Relaxed structures: Sn2GeSiO8

A uniaxial stress strained Sn2GeSiO8 along [001]. Positive strain is tensile. Indices refer to the conventional cell of the ordered crystal (Cmmm). The atoms and the rest of the lattice relaxed, so that the only stress is the imposed one.

Sn2GeSiO8 (Cmmm), -2.4% uniaxial strain along [001], relaxed in PBEsol (VASP):
{"group": "Cmmm", "cell": {"a": 6.431, "b": 6.525, "c": 5.878}, "sites": [["Ge", "2b", 0, 0.5, 0], ["O", "4g", 0.209, 0, 0], ["O", "4h", 0.2194, 0, 0.5], ["O", "8n", 0, 0.3204, 0.2619], ["Si", "2c", 0, 0.5, 0.5], ["Sn", "4k", 0, 0, 0.2542]]}

Sn2GeSiO8 (Cmmm), -1.2% uniaxial strain along [001], relaxed in PBEsol (VASP):
{"group": "Cmmm", "cell": {"a": 6.396, "b": 6.508, "c": 5.95}, "sites": [["Ge", "2b", 0, 0.5, 0], ["O", "4g", 0.2085, 0, 0], ["O", "4h", 0.2192, 0, 0.5], ["O", "8n", 0, 0.3203, 0.262], ["Si", "2c", 0, 0.5, 0.5], ["Sn", "4k", 0, 0, 0.2544]]}

Sn2GeSiO8 (Cmmm), +1.2% uniaxial strain along [001], relaxed in PBEsol (VASP):
{"group": "Cmmm", "cell": {"a": 6.328, "b": 6.474, "c": 6.095}, "sites": [["Ge", "2b", 0, 0.5, 0], ["O", "4g", 0.2077, 0, 0], ["O", "4h", 0.2189, 0, 0.5], ["O", "8n", 0, 0.3201, 0.262], ["Si", "2c", 0, 0.5, 0.5], ["Sn", "4k", 0, 0, 0.2547]]}

Sn2GeSiO8 (Cmmm), +2.4% uniaxial strain along [001], relaxed in PBEsol (VASP):
{"group": "Cmmm", "cell": {"a": 6.295, "b": 6.458, "c": 6.167}, "sites": [["Ge", "2b", 0, 0.5, 0], ["O", "4g", 0.2073, 0, 0], ["O", "4h", 0.2187, 0, 0.5], ["O", "8n", 0, 0.32, 0.2621], ["Si", "2c", 0, 0.5, 0.5], ["Sn", "4k", 0, 0, 0.2549]]}

Sn2GeSiO8 (Cmmm), +2.4% uniaxial strain along [001], other dimensions held, relaxed in PBEsol (VASP):
{"group": "Cmmm", "cell": {"a": 6.361, "b": 6.492, "c": 6.167}, "sites": [["Ge", "2b", 0, 0.5, 0], ["O", "4g", 0.2073, 0, 0], ["O", "4h", 0.2185, 0, 0.5], ["O", "8n", 0, 0.3203, 0.2622], ["Si", "2c", 0, 0.5, 0.5], ["Sn", "4k", 0, 0, 0.2548]]}
